Relaxed structures: LaCuO2

In LaCuO2, every Cu atom was replaced by Na, Ag or Au. Each began in the structure of LaCuO2, and the atoms and the lattice relaxed within its symmetry.

LaNaO2 (R-3m), unstable to distortion according to a learned potential, relaxed in PBEsol (GPAW):
{"group": "R-3m", "cell": {"a": 3.743, "c": 19.594}, "sites": [["La", "3b", 0, 0, 0.5], ["Na", "3a", 0, 0, 0], ["O", "6c", 0, 0, 0.1095]]}

LaAgO2 (R-3m), relaxed in PBEsol (GPAW):
{"group": "R-3m", "cell": {"a": 3.803, "c": 18.194}, "sites": [["Ag", "3a", 0, 0, 0], ["La", "3b", 0, 0, 0.5], ["O", "6c", 0, 0, 0.1108]]}

LaAuO2 (R-3m), relaxed in PBEsol (GPAW) (doubtful):
{"group": "R-3m", "cell": {"a": 3.852, "c": 17.83}, "sites": [["Au", "3a", 0, 0, 0], ["La", "3b", 0, 0, 0.5], ["O", "6c", 0, 0, 0.1129]]}

LaNaO2 (R-3m), held on the lattice of LaCuO2, relaxed in PBEsol (GPAW):
{"group": "R-3m", "cell": {"a": 3.823, "c": 16.871}, "sites": [["La", "3b", 0, 0, 0.5], ["Na", "3a", 0, 0, 0], ["O", "6c", 0, 0, 0.1156]]}
